Crystal record: Cs3K2LiBi2 (R-3m)

This crystal was derived from Rb3K2AgSb2 (R-3m) by replacing Ag by Li, then replacing Sb by Bi, then replacing Rb by Cs.

Structure relaxed by HSE06 in our DFT code. Relaxed separately: r2SCAN (our DFT code), the machine-learned potential MACE-MPA-0 and TPSS (VASP).

Computing times, on virtual CPUs of a shared AMD EPYC server
Method | k-points | One run
HSE06 (our DFT code) | 5×5×5 | 40 s on 6 CPUs
r2SCAN (our DFT code) | 5×5×5 | 56 s on 1 CPU
mBEEF (VASP) | 5×5×5 | not given
TPSS (VASP) | 5×5×5 | not given
DD-r2SCANH (our DFT code) | 3×3×3 | 61 s on 2 CPUs
MACE-MPA-0 | n/a | under 1 s on 1 CPU
One run is the wall time to compute the 8-atom cell from scratch, at fixed geometry with those k-points, plus any analysis of its bands, orbitals and charges, which differs between methods. One run of DD-r2SCANH (our DFT code) leaves out the run for its permittivity.

Spin-orbit coupling is left out of the properties listed below, though the crystal holds Bi.

data_Cs3K2LiBi2
_symmetry_space_group_name_H-M 'R-3m'
_symmetry_Int_Tables_number 166
_cell_length_a 6.395
_cell_length_b 6.395
_cell_length_c 30.193
_cell_angle_alpha 90
_cell_angle_beta 90
_cell_angle_gamma 120
loop_
_atom_site_label
_atom_site_fract_x
_atom_site_fract_y
_atom_site_fract_z
K1 0 0 0.2853
Cs1 0 0 0
Cs2 0 0 0.1348
Li1 0 0 0.5
Bi1 0 0 0.4103

Property | HSE06 | r2SCAN | MACE-MPA-0 | TPSS
Band gap (eV) | 0.96 | 1.00 | n/a | 0.61
Formation energy (eV/atom) | −0.459 | −0.549 | −0.379 | −0.422
Volume per atom (Å³) | 44.56 | 44.09 | 44.43 | 45.19
Bulk modulus (GPa) | 11 | 11 | 12 | n/a
Harmonic-mean electron mass (m_e) | 0.141 | 0.160 | n/a | 0.128
Harmonic-mean hole mass (m_e) | n/a | 1.57 | n/a | 1.65
Shear modulus (GPa) | 6 | 6 | 6 | n/a
Debye temperature from elasticity (K) | 112 | 116 | 109 | n/a

In HSE06 the gap is indirect. The hybrid DD-r2SCANH in our DFT code disagrees on the band gap, giving 1.48 eV.

At 0 K, PBEsol in our DFT code finds no imaginary vibration at the zone centre.